Relaxed structures: MgAl2S4

Sheets with different numbers of (0001) layers were taken from layered MgAl2S4, stacked as in the bulk. Indices refer to the conventional cell of the ordered crystal (R-3m). Each sheet stands free in vacuum, and its atoms and in-plane lattice relaxed.

MgAl2S4 (R-3m), relaxed in PBE+D3(BJ) (VASP):
{"group": "R-3m", "cell": {"a": 3.668, "c": 36.37}, "sites": [["Al", "6c", 0, 0, 0.2364], ["Mg", "3a", 0, 0, 0], ["S", "6c", 0, 0, 0.1237], ["S", "6c", 0, 0, 0.2957]]}

A sheet of MgAl2S4 (R-3m), 1 layer, relaxed in PBE+D3(BJ) (VASP):
7
Lattice="3.6668 0 0 -1.8334 3.1756 0 0 0 21.9945" pbc="T T F"
S 0 0 6.489
Al 1.833 1.059 7.469
S 1.833 1.059 9.627
Mg 0 0 10.997
S 0 2.117 12.368
Al 0 2.117 14.526
S 0 0 15.506

A sheet of MgAl2S4 (R-3m), 2 layers, relaxed in PBE+D3(BJ) (VASP):
14
Lattice="3.6672 0 0 -1.8336 3.1759 0 0 0 34.1182" pbc="T T F"
S 0 0 6.485
Al 1.834 1.059 7.465
S 1.834 1.059 9.623
Mg 0 0 10.993
S 0 2.117 12.363
Al 0 2.117 14.52
S 0 0 15.493
S 0 2.117 18.625
Al 0 0 19.598
S 0 0 21.755
Mg 0 2.117 23.125
S 1.834 1.059 24.495
Al 1.834 1.059 26.653
S 0 2.117 27.633
